Computed properties of TaAl2F8 (C2/m)

TaAl2F8 was modelled from VB2F8 (C2/m) by replacing V by Ta, then replacing B by Al.

Method
We optimised the atoms and lattice with plane-wave r2SCAN+rVV10, keeping the symmetry. We then ran the hybrid HSE06 on the result. For comparison we relaxed it with rVV10.

Computing times, on virtual CPUs of a shared Intel Xeon server
Method | k-points | One run
r2SCAN+rVV10 | 7×7×6 | 2.7 min on 1 CPU
rVV10 | 7×7×6 | 1.8 min on 1 CPU
r2SCAN | 7×7×6 | 2.3 min on 4 CPUs
HSE06 | 7×7×6 | 1.8 min on 6 CPUs
One run is the wall time to compute the 11-atom cell from scratch, at fixed geometry with those k-points, plus any analysis of its bands, orbitals and charges, which differs between methods.

A machine-learned potential finds that this structure, once disturbed, distorts and gains at least 58 meV per atom. HSE06 tends to make a metal's bands too wide and its moments too large, so a GGA is often nearer to measurement. The density of states is a broadened average over interpolated bands, and can be 20% or more from the value at the Fermi level itself. A review of the runs doubts the density of states and band gap, as a missing or small moment may come from starting with too little spin, or none.

Structure
data_TaAl2F8
_symmetry_space_group_name_H-M 'C2/m'
_symmetry_Int_Tables_number 12
_cell_length_a 12.377
_cell_length_b 4.848
_cell_length_c 5.75
_cell_angle_alpha 90
_cell_angle_beta 91.91
_cell_angle_gamma 90
loop_
_atom_site_label
_atom_site_fract_x
_atom_site_fract_y
_atom_site_fract_z
Al1 0.146 0 0.4433
F1 0.1128 0 0.7291
F2 0.2799 0 0.4164
F3 0.0737 0.243 0.2878
Ta1 0 0 0

Properties
Formation energy (eV/atom): r2SCAN+rVV10 gives −2.921, rVV10 gives −2.808
Volume per atom (Å³): r2SCAN+rVV10 gives 15.67, rVV10 gives 16.47
Density of states within 0.4 eV of E_F (states/eV per atom): r2SCAN+rVV10 gives 0.44, HSE06 gives 0.23, rVV10 gives 0.59
Highest phonon at Γ (cm⁻¹): r2SCAN+rVV10 gives 843, rVV10 gives 799

It has no band gap in r2SCAN+rVV10, and the states at the Fermi level are mainly Ta d. It has none in HSE06 either.

Stability
At 0 K, r2SCAN+rVV10 finds it unstable, with imaginary vibration at the zone centre (down to 135i cm⁻¹).